Relaxed structures: NiP3

In NiP3, every P atom was replaced by As or Sb. Each began in the structure of NiP3, and the atoms and the lattice relaxed within its symmetry.

NiSb3 (Im-3), relaxed in PBEsol (Quantum ESPRESSO):
{"group": "Im-3", "cell": {"a": 9.11}, "sites": [["Ni", "8c", 0.25, 0.25, 0.25], ["Sb", "24g", 0, 0.1596, 0.3367]]}

NiAs3 (Im-3), held on the lattice of NiP3, relaxed in PBEsol (Quantum ESPRESSO):
{"group": "Im-3", "cell": {"a": 7.736}, "sites": [["As", "24g", 0, 0.1519, 0.3448], ["Ni", "8c", 0.25, 0.25, 0.25]]}
